Relaxed structures: NbV2

In NbV2, a fraction x of the Nb atoms was replaced by Mo. Every composition used one cell of 12 atoms with 4 of these sites, and the atoms and the lattice relaxed.

NbV2 (I41/amd), relaxed in r2SCAN (our DFT code):
{"group": "I4_1/amd", "origin": 2, "cell": {"a": 5.037, "c": 7.133}, "sites": [["Nb", "4b", 0, 0.25, 0.375], ["V", "8c", 0, 0, 0]]}

NbV2 (started in I41/amd), relaxed in PBEsol (our DFT code):
{"group": "Fd-3m", "origin": 2, "cell": {"a": 7.069}, "sites": [["Nb", "8b", 0.125, 0.125, 0.625], ["V", "16c", 0, 0, 0]]}

NbV2 (I41/amd), relaxed in r2SCAN+SOC (our DFT code):
{"group": "I4_1/amd", "origin": 2, "cell": {"a": 5.037, "c": 7.134}, "sites": [["Nb", "4b", 0, 0.25, 0.375], ["V", "8c", 0, 0, 0]]}

NbV2 (I41/amd), relaxed in HSE06 (our DFT code):
{"group": "I4_1/amd", "origin": 2, "cell": {"a": 5.007, "c": 7.099}, "sites": [["Nb", "4b", 0, 0.25, 0.375], ["V", "8c", 0, 0, 0]]}

NbV2 (I41/amd), relaxed in HISS (our DFT code):
{"group": "I4_1/amd", "origin": 2, "cell": {"a": 4.999, "c": 7.061}, "sites": [["Nb", "4b", 0, 0.25, 0.375], ["V", "8c", 0, 0, 0]]}

Nb3MoV8 (P-4m2), relaxed in PBEsol (our DFT code):
{"group": "P-4m2", "cell": {"a": 4.972, "c": 7.044}, "sites": [["Mo", "1b", 0.5, 0.5, 0], ["Nb", "1d", 0, 0, 0.5], ["Nb", "2g", 0, 0.5, 0.7519], ["V", "4j", 0, 0.2517, 0.1233], ["V", "4k", 0.2516, 0.5, 0.3734]]}

NbMoV4 (I-4m2), relaxed in r2SCAN (our DFT code):
{"group": "I-4m2", "cell": {"a": 4.987, "c": 7.054}, "sites": [["Mo", "2c", 0, 0.5, 0.25], ["Nb", "2b", 0, 0, 0.5], ["V", "8i", 0, 0.25, 0.875]]}

NbMoV4 (I-4m2), relaxed in PBEsol (our DFT code):
{"group": "I-4m2", "cell": {"a": 4.95, "c": 7.004}, "sites": [["Mo", "2c", 0, 0.5, 0.25], ["Nb", "2b", 0, 0, 0.5], ["V", "8i", 0, 0.2499, 0.875]]}

NbMoV4 (I-4m2), relaxed in MS-PBEl (VASP):
{"group": "I-4m2", "cell": {"a": 4.987, "c": 7.079}, "sites": [["Mo", "2c", 0, 0.5, 0.25], ["Nb", "2b", 0, 0, 0.5], ["V", "8i", 0, 0.25, 0.875]]}

NbMoV4 (I-4m2), relaxed in r2SCAN+SOC (our DFT code):
{"group": "I-4m2", "cell": {"a": 4.987, "c": 7.054}, "sites": [["Mo", "2c", 0, 0.5, 0.25], ["Nb", "2b", 0, 0, 0.5], ["V", "8i", 0, 0.25, 0.875]]}

NbMoV4 (I-4m2), relaxed in HSE06 (our DFT code):
{"group": "I-4m2", "cell": {"a": 4.959, "c": 7.015}, "sites": [["Mo", "2c", 0, 0.5, 0.25], ["Nb", "2b", 0, 0, 0.5], ["V", "8i", 0, 0.2504, 0.8748]]}

NbMoV4 (I-4m2), relaxed in HISS (our DFT code):
{"group": "I-4m2", "cell": {"a": 4.942, "c": 6.992}, "sites": [["Mo", "2c", 0, 0.5, 0.25], ["Nb", "2b", 0, 0, 0.5], ["V", "8i", 0, 0.2506, 0.8747]]}

NbMo3V8 (P-4m2), relaxed in PBEsol (our DFT code):
{"group": "P-4m2", "cell": {"a": 4.926, "c": 6.964}, "sites": [["Mo", "1b", 0.5, 0.5, 0], ["Mo", "2g", 0, 0.5, 0.7491], ["Nb", "1d", 0, 0, 0.5], ["V", "4j", 0, 0.2515, 0.1226], ["V", "4k", 0.2518, 0.5, 0.3727]]}

MoV2 (I41/amd), relaxed in r2SCAN (our DFT code):
{"group": "I4_1/amd", "origin": 2, "cell": {"a": 4.933, "c": 6.978}, "sites": [["Mo", "4b", 0, 0.25, 0.375], ["V", "8c", 0, 0, 0]]}

MoV2 (I41/amd), relaxed in PBEsol (our DFT code):
{"group": "I4_1/amd", "origin": 2, "cell": {"a": 4.899, "c": 6.931}, "sites": [["Mo", "4b", 0, 0.25, 0.375], ["V", "8c", 0, 0, 0]]}

MoV2 (I41/amd), relaxed in MS-PBEl (VASP):
{"group": "I4_1/amd", "origin": 2, "cell": {"a": 4.942, "c": 7.004}, "sites": [["Mo", "4b", 0, 0.25, 0.375], ["V", "8c", 0, 0, 0]]}

MoV2 (I41/amd), relaxed in r2SCAN+SOC (our DFT code):
{"group": "I4_1/amd", "origin": 2, "cell": {"a": 4.933, "c": 6.979}, "sites": [["Mo", "4b", 0, 0.25, 0.375], ["V", "8c", 0, 0, 0]]}

MoV2 (I41/amd), relaxed in HSE06 (our DFT code):
{"group": "I4_1/amd", "origin": 2, "cell": {"a": 4.905, "c": 6.94}, "sites": [["Mo", "4b", 0, 0.25, 0.375], ["V", "8c", 0, 0, 0]]}

MoV2 (I41/amd), relaxed in HISS (our DFT code):
{"group": "I4_1/amd", "origin": 2, "cell": {"a": 4.886, "c": 6.913}, "sites": [["Mo", "4b", 0, 0.25, 0.375], ["V", "8c", 0, 0, 0]]}
